Relaxed structures: Co2HfSi2

One point defect at a time was put into strained Co2HfSi2: Si vacancy; Co vacancy; Hf vacancy. The perfect cell has 25 atoms. Its lattice was held, and the atoms relaxed.

Co2HfSi2 (I4/mmm), under -1.5% of biaxial strain in the (001) plane (on the ordered crystal's own axes), relaxed in PBE (VASP):
{"group": "I4/mmm", "cell": {"a": 3.68, "c": 9.697}, "sites": [["Co", "4d", 0, 0.5, 0.25], ["Hf", "2a", 0, 0, 0], ["Si", "4e", 0, 0, 0.3797]]}

A neutral Si vacancy in Co2HfSi2 (I4/mmm), under -1.5% of biaxial strain in the (001) plane (on the ordered crystal's own axes), 25-atom cell, relaxed in PBE (VASP):
{"group": "I4", "cell": {"a": 8.228, "c": 9.697}, "sites": [["Co", "4b", 0, 0.5, 0.4501], ["Co", "8c", 0.0951, 0.1893, 0.9396], ["Co", "8c", 0.0962, 0.1983, 0.4557], ["Hf", "2a", 0, 0, 0.2034], ["Hf", "8c", 0.1004, 0.6967, 0.6995], ["Si", "2a", 0, 0, 0.6], ["Si", "8c", 0.0983, 0.7049, 0.0769], ["Si", "8c", 0.1035, 0.7014, 0.3223]]}

A neutral Co vacancy in Co2HfSi2 (I4/mmm), under -1.5% of biaxial strain in the (001) plane (on the ordered crystal's own axes), 25-atom cell, relaxed in PBE (VASP):
{"group": "I-4", "cell": {"a": 8.228, "c": 9.697}, "sites": [["Co", "2c", 0, 0.5, 0.25], ["Co", "8g", 0.1018, 0.1935, 0.7524], ["Co", "8g", 0.1059, 0.2006, 0.2471], ["Hf", "2a", 0, 0, 0], ["Hf", "8g", 0.104, 0.7035, 0.4966], ["Si", "4e", 0, 0, 0.3784], ["Si", "8g", 0.0901, 0.6769, 0.8652], ["Si", "8g", 0.0976, 0.6983, 0.1158]]}

A neutral Hf vacancy in Co2HfSi2 (I4/mmm), under -1.5% of biaxial strain in the (001) plane (on the ordered crystal's own axes), 25-atom cell, relaxed in PBE (VASP):
{"group": "I4/m", "cell": {"a": 8.228, "c": 9.697}, "sites": [["Co", "4d", 0, 0.5, 0.25], ["Co", "16i", 0.1017, 0.203, 0.2565], ["Hf", "8h", 0.0987, 0.6983, 0.5], ["Si", "4e", 0, 0, 0.3794], ["Si", "16i", 0.0954, 0.7088, 0.1207]]}
